Hf3S4SeTe (Cm)

The starting structure is that of HfS2 (P-3m1), with 1/6 of the S replaced by Te and 1/6 of the S replaced by Se in one ordered arrangement.

Structure relaxed by HSE06+D3 in the program VASP. Relaxed separately: r2SCAN+D3(BJ) (our DFT code), r2SCAN+D3(BJ)-ATM (our DFT code) and rVV10 (our DFT code).

Computing times, on virtual CPUs of a shared AMD EPYC server
Method | k-points | One run
HSE06+D3 (VASP) | 4×3×4 | not given
rVV10 (our DFT code) | 9×6×9 | 2 min on 2 CPUs
r2SCAN+D3(BJ) (our DFT code) | 9×6×9 | 2.5 min on 4 CPUs
r2SCAN+D3(BJ)-ATM (our DFT code) | 9×6×9 | 2.1 min on 2 CPUs
HSE12s (VASP) | 4×3×4 | not given
One run is the wall time to compute the 9-atom cell from scratch, at fixed geometry with those k-points, plus any analysis of its bands, orbitals and charges, which differs between methods. Semilocal runs correct the energies, forces and stresses of HSE06+D3 (VASP) and HSE12s (VASP) for a coarse k-mesh, and a single run's time leaves them out.

Spin-orbit coupling is left out of the properties listed below, though the crystal holds Te. The formation energy's elemental references include the S8 molecule. HSE06+D3 (VASP): In tests on layered crystals, this functional mostly had a layer's own lattice within 1%, but put the layers 2 to 3% too far apart. The HSE06+D3 k-mesh is coarse, which can put its gap about 0.05 eV off.

The crystal is monoclinic (Cm). Its primitive cell in extended XYZ format, in Å:
9
Lattice="0 3.6916 0 0.0142 0 6.3394 9.572 -1.8458 0.0238" pbc="T T T"
S 8.485 0 1.344
S 1.099 1.846 4.916
S 7.451 1.846 4.846
S 4.263 0 4.91
Se 5.373 1.846 1.522
Te 2.087 0 1.812
Hf 9.531 1.846 6.275
Hf 6.424 0 6.259
Hf 3.232 1.846 6.272

Band gap (eV): HSE06+D3 gives 0.66, r2SCAN+D3(BJ) gives 0.37, r2SCAN+D3(BJ)-ATM gives 0.38, rVV10 gives 0.13
Formation energy (eV/atom): r2SCAN+D3(BJ) gives −1.671, r2SCAN+D3(BJ)-ATM gives −1.669, rVV10 gives −1.459
Volume per atom (Å³): HSE06+D3 gives 24.89, r2SCAN+D3(BJ) gives 24.62, r2SCAN+D3(BJ)-ATM gives 24.88, rVV10 gives 25.04

In HSE06+D3 the gap is indirect.